Relaxed structures: SiO2

In SiO2, every Si atom was replaced by Ge or Sn. Each began in the structure of SiO2, and the atoms and the lattice relaxed within its symmetry.

SiO2 (P41212), relaxed in LDA (Quantum ESPRESSO):
{"group": "P4_12_12", "cell": {"a": 4.909, "c": 6.8}, "sites": [["O", "8b", 0.1217, 0.2355, 0.8126], ["Si", "4a", 0.1914, 0.8086, 0.25]]}
